Tetragonal Sn2PbSi from first principles

Sn2PbSi was built from Sn2GeSi (I-42d) by replacing Ge by Pb.

r2SCAN: meta-GGA DFT, gave the structure
PBEsol: plane-wave DFT, relaxed for itself
PET-OMat-S: machine-learned potential, relaxed for itself
HISS: hybrid DFT, relaxed for itself

Computing times, on virtual CPUs of a shared AMD EPYC server
Method | k-points | One run
r2SCAN | 9×9×9 | 2.4 min on 1 CPU
PBEsol | 9×9×9 | 78 s on 1 CPU
r2SCAN+SOC | 9×9×9 | 1.7 min on 4 CPUs
HSE06 | 9×9×9 | 61 s on 16 CPUs
HISS | 9×9×9 | 63 s on 16 CPUs
PET-OMat-S | n/a | under 1 s on 1 CPU
One run is the wall time to compute the 8-atom cell from scratch, at fixed geometry with those k-points, plus any analysis of its bands, orbitals and charges, which differs between methods.

HISS tends to make a metal's bands too wide and its moments too large, so a GGA is often nearer to measurement. HISS is a doubly range-separated hybrid on PBE, with exact exchange only at middle range. The density of states is a broadened average over interpolated bands, and can be 20% or more from the value at the Fermi level itself.

The crystal is tetragonal (I-42d). Its primitive cell in POSCAR format:
Sn2PbSi
1.0
-3.1963 3.1963 6.315
3.1963 -3.1963 6.315
3.1963 3.1963 -6.315
Si Pb Sn
2 2 4
Direct
0.25 0.75 0.5
0.5 0.5 0
0.75 0.25 0.5
0 0 0
0.5872 0.625 0.4622
0.375 0.8372 0.9622
0.1628 0.125 0.5378
0.875 0.4128 0.0378

Formation energy (eV/atom): r2SCAN gives 0.159, PBEsol gives 0.184, PET-OMat-S gives 0.189
Volume per atom (Å³): r2SCAN gives 32.26, PBEsol gives 31.88, PET-OMat-S gives 33.45, HISS gives 31.34
Bulk modulus (GPa): PBEsol gives 45, PET-OMat-S gives 38
Density of states within 0.4 eV of E_F (states/eV per atom): r2SCAN gives 0.08, PBEsol gives 0.13
Shear modulus (GPa): PBEsol gives 23, PET-OMat-S gives 22
Debye temperature from elasticity (K): PBEsol gives 201, PET-OMat-S gives 197

It has no band gap in r2SCAN.

At 0 K, r2SCAN finds no imaginary vibration at the zone centre. In r2SCAN it is unstable against its elements.